Ca4Ni3C5 (C2/m)

The starting structure is Materials Project mp-28742.

Method
VASP relaxed the atoms and the lattice in PBE, with PBE PAW potentials (C, Ca_pv, Ni_pv), a 520 eV cutoff, Gaussian smearing of 0.1 eV and 8×8×3 k-points along the computed cell's own vectors. The spins are collinear and spin–orbit coupling is left out, so no moment has an orbital part. An atom's moment is the part within a sphere round it, so the atoms' moments needn't add up to the cell's.

Computing times, on virtual CPUs of a shared Intel Xeon server
Method | k-points | Work | Runs | Total CPU time
PBE (VASP) | 8×8×3 | 1 cell of 12 atoms, relaxed | 6 | 38 h
A total includes any relaxation, mostly from another method's geometry, and further runs for band edges, spin states, other properties or references, whose cells and meshes can differ.

The PBE formation energy is against the pure elements, each relaxed by the same method, and has no fitted corrections. In a test on known compounds, such values lay typically 0.05 eV per atom from measured enthalpies, and over 0.18 in one case of ten. It doesn't show whether the crystal is stable against other compounds.

Structure
The crystal is monoclinic (C2/m). Its 12-atom cell in POSCAR format:
Ca4Ni3C5
1.0
5.5532 -1.881 -0.0173
5.5532 1.881 -0.0173
-3.7797 0 9.0273
C Ca Ni
5 4 3
Direct
0.6022 0.6022 0.6891
0.5 0.5 0
0.3268 0.3268 0.3896
0.6732 0.6732 0.6104
0.3978 0.3978 0.3109
0.8988 0.8988 0.6012
0.2558 0.2558 0.8368
0.7442 0.7442 0.1632
0.1012 0.1012 0.3988
0.4583 0.4583 0.1636
0 0 0
0.5417 0.5417 0.8364

Spin moments in μB, in the same order of atoms:
PBE: 0.00 0.00 0.00 0.00 0.00 0.00 0.00 0.00 0.00 0.00 0.00 0.00

Results
Property | Method and value
Net spin moment of the 12-atom cell | PBE gives 0.00 μB
Formation energy | PBE gives −0.192 eV/atom
Volume | PBE gives 15.70 Å³ per atom

In PBE the state given has no atom with a moment of 0.1 μB or more, and no gap or one of under 0.1 eV. Its spins started with sizes of 1.5 μB on Ni. The crystal was first relaxed from a start with parallel spins, and two other patterns of signs were then tried at that geometry. Both ended with much the same moments as the first. An order that wasn't tried may lie lower. The relaxation kept the symmetry of the atoms and their starting spins. Any distortions of under 0.02 Å were then averaged out.